Relaxed structures: Sc2InN3

In Sc2InN3, one N atom in 24 (next to 1 In and 5 Sc) was replaced by S or Se. All runs used one cell of 48 atoms, in which the atoms and the lattice relaxed.

S substituting for N (next to 1 In and 5 Sc) in Sc2InN3 (P4/mmm), 1 in 24, relaxed in r2SCAN:
{"group": "I4mm", "cell": {"a": 6.476, "c": 27.657}, "sites": [["In", "2a", 0, 0, 0.1741], ["In", "2a", 0, 0, 0.3351], ["In", "2a", 0, 0, 0.6695], ["In", "2a", 0, 0, 0.835], ["In", "4b", 0, 0.5, 0.1648], ["In", "4b", 0, 0.5, 0.3345], ["N", "2a", 0, 0, 0.2526], ["N", "2a", 0, 0, 0.419], ["N", "2a", 0, 0, 0.5795], ["N", "2a", 0, 0, 0.752], ["N", "2a", 0, 0, 0.9183], ["N", "4b", 0, 0.5, 0.0795], ["N", "4b", 0, 0.5, 0.2505], ["N", "4b", 0, 0.5, 0.4189], ["N", "8c", 0.2485, 0.2485, 0.6667], ["N", "8c", 0.2493, 0.2493, 0.4989], ["N", "8c", 0.2498, 0.2498, 0.3344], ["S", "2a", 0, 0, 0.0831], ["Sc", "2a", 0, 0, 0.4967], ["Sc", "2a", 0, 0, 0.9937], ["Sc", "4b", 0, 0.5, 0.4991], ["Sc", "8c", 0.2351, 0.2351, 0.5804], ["Sc", "8c", 0.2485, 0.2485, 0.7514], ["Sc", "8c", 0.2489, 0.2489, 0.4174]]}

S substituting for N (next to 1 In and 5 Sc) in Sc2InN3 (P4/mmm), 1 in 24, relaxed in PBEsol:
{"group": "I4mm", "cell": {"a": 6.438, "c": 27.552}, "sites": [["In", "2a", 0, 0, 0.1743], ["In", "2a", 0, 0, 0.3355], ["In", "2a", 0, 0, 0.6694], ["In", "2a", 0, 0, 0.8353], ["In", "4b", 0, 0.5, 0.1644], ["In", "4b", 0, 0.5, 0.3346], ["N", "2a", 0, 0, 0.2529], ["N", "2a", 0, 0, 0.4196], ["N", "2a", 0, 0, 0.579], ["N", "2a", 0, 0, 0.7521], ["N", "2a", 0, 0, 0.9188], ["N", "4b", 0, 0.5, 0.0789], ["N", "4b", 0, 0.5, 0.2503], ["N", "4b", 0, 0.5, 0.4193], ["N", "8c", 0.2486, 0.2486, 0.6664], ["N", "8c", 0.2495, 0.2495, 0.499], ["N", "8c", 0.2498, 0.2498, 0.3345], ["S", "2a", 0, 0, 0.0832], ["Sc", "2a", 0, 0, 0.4968], ["Sc", "2a", 0, 0, 0.994], ["Sc", "4b", 0, 0.5, 0.4991], ["Sc", "8c", 0.2353, 0.2353, 0.58], ["Sc", "8c", 0.2485, 0.2485, 0.7514], ["Sc", "8c", 0.2491, 0.2491, 0.4176]]}

S substituting for N (next to 1 In and 5 Sc) in Sc2InN3 (P4/mmm), 1 in 24, relaxed in r2SCAN+D3(BJ)-ATM:
{"group": "I4mm", "cell": {"a": 6.459, "c": 27.58}, "sites": [["In", "2a", 0, 0, 0.174], ["In", "2a", 0, 0, 0.3351], ["In", "2a", 0, 0, 0.6694], ["In", "2a", 0, 0, 0.835], ["In", "4b", 0, 0.5, 0.1648], ["In", "4b", 0, 0.5, 0.3345], ["N", "2a", 0, 0, 0.2526], ["N", "2a", 0, 0, 0.419], ["N", "2a", 0, 0, 0.5796], ["N", "2a", 0, 0, 0.7519], ["N", "2a", 0, 0, 0.9183], ["N", "4b", 0, 0.5, 0.0796], ["N", "4b", 0, 0.5, 0.2504], ["N", "4b", 0, 0.5, 0.4189], ["N", "8c", 0.2486, 0.2486, 0.6666], ["N", "8c", 0.2494, 0.2494, 0.499], ["N", "8c", 0.2498, 0.2498, 0.3343], ["S", "2a", 0, 0, 0.0831], ["Sc", "2a", 0, 0, 0.4967], ["Sc", "2a", 0, 0, 0.9937], ["Sc", "4b", 0, 0.5, 0.4992], ["Sc", "8c", 0.2352, 0.2352, 0.5805], ["Sc", "8c", 0.2485, 0.2485, 0.7514], ["Sc", "8c", 0.2489, 0.2489, 0.4174]]}

Se substituting for N (next to 1 In and 5 Sc) in Sc2InN3 (P4/mmm), 1 in 24, relaxed in r2SCAN:
{"group": "I4mm", "cell": {"a": 6.495, "c": 27.723}, "sites": [["In", "2a", 0, 0, 0.1761], ["In", "2a", 0, 0, 0.3353], ["In", "2a", 0, 0, 0.6707], ["In", "2a", 0, 0, 0.8352], ["In", "4b", 0, 0.5, 0.1647], ["In", "4b", 0, 0.5, 0.3345], ["N", "2a", 0, 0, 0.2535], ["N", "2a", 0, 0, 0.4187], ["N", "2a", 0, 0, 0.5789], ["N", "2a", 0, 0, 0.7529], ["N", "2a", 0, 0, 0.9179], ["N", "4b", 0, 0.5, 0.0792], ["N", "4b", 0, 0.5, 0.2508], ["N", "4b", 0, 0.5, 0.4187], ["N", "8c", 0.2473, 0.2473, 0.6672], ["N", "8c", 0.2489, 0.2489, 0.4985], ["N", "8c", 0.2497, 0.2497, 0.3345], ["Sc", "2a", 0, 0, 0.4957], ["Sc", "2a", 0, 0, 0.9925], ["Sc", "4b", 0, 0.5, 0.4987], ["Sc", "8c", 0.2316, 0.2316, 0.5798], ["Sc", "8c", 0.2481, 0.2481, 0.7518], ["Sc", "8c", 0.2488, 0.2488, 0.417], ["Se", "2a", 0, 0, 0.0842]]}

Se substituting for N (next to 1 In and 5 Sc) in Sc2InN3 (P4/mmm), 1 in 24, relaxed in PBEsol:
{"group": "I4mm", "cell": {"a": 6.457, "c": 27.623}, "sites": [["In", "2a", 0, 0, 0.1765], ["In", "2a", 0, 0, 0.3358], ["In", "2a", 0, 0, 0.6707], ["In", "2a", 0, 0, 0.8355], ["In", "4b", 0, 0.5, 0.1641], ["In", "4b", 0, 0.5, 0.3346], ["N", "2a", 0, 0, 0.2539], ["N", "2a", 0, 0, 0.4193], ["N", "2a", 0, 0, 0.5784], ["N", "2a", 0, 0, 0.7531], ["N", "2a", 0, 0, 0.9184], ["N", "4b", 0, 0.5, 0.0785], ["N", "4b", 0, 0.5, 0.2506], ["N", "4b", 0, 0.5, 0.4191], ["N", "8c", 0.2475, 0.2475, 0.667], ["N", "8c", 0.2491, 0.2491, 0.4985], ["N", "8c", 0.2497, 0.2497, 0.3347], ["Sc", "2a", 0, 0, 0.4958], ["Sc", "2a", 0, 0, 0.9929], ["Sc", "4b", 0, 0.5, 0.4987], ["Sc", "8c", 0.2318, 0.2318, 0.5793], ["Sc", "8c", 0.248, 0.248, 0.7518], ["Sc", "8c", 0.249, 0.249, 0.4173], ["Se", "2a", 0, 0, 0.0845]]}

Se substituting for N (next to 1 In and 5 Sc) in Sc2InN3 (P4/mmm), 1 in 24, relaxed in r2SCAN+D3(BJ)-ATM:
{"group": "I4mm", "cell": {"a": 6.478, "c": 27.645}, "sites": [["In", "2a", 0, 0, 0.176], ["In", "2a", 0, 0, 0.3353], ["In", "2a", 0, 0, 0.6706], ["In", "2a", 0, 0, 0.8351], ["In", "4b", 0, 0.5, 0.1647], ["In", "4b", 0, 0.5, 0.3345], ["N", "2a", 0, 0, 0.2535], ["N", "2a", 0, 0, 0.4187], ["N", "2a", 0, 0, 0.579], ["N", "2a", 0, 0, 0.7528], ["N", "2a", 0, 0, 0.9178], ["N", "4b", 0, 0.5, 0.0793], ["N", "4b", 0, 0.5, 0.2507], ["N", "4b", 0, 0.5, 0.4187], ["N", "8c", 0.2474, 0.2474, 0.6672], ["N", "8c", 0.2489, 0.2489, 0.4985], ["N", "8c", 0.2497, 0.2497, 0.3345], ["Sc", "2a", 0, 0, 0.4958], ["Sc", "2a", 0, 0, 0.9925], ["Sc", "4b", 0, 0.5, 0.4988], ["Sc", "8c", 0.2317, 0.2317, 0.5799], ["Sc", "8c", 0.2481, 0.2481, 0.7518], ["Sc", "8c", 0.2488, 0.2488, 0.417], ["Se", "2a", 0, 0, 0.0841]]}
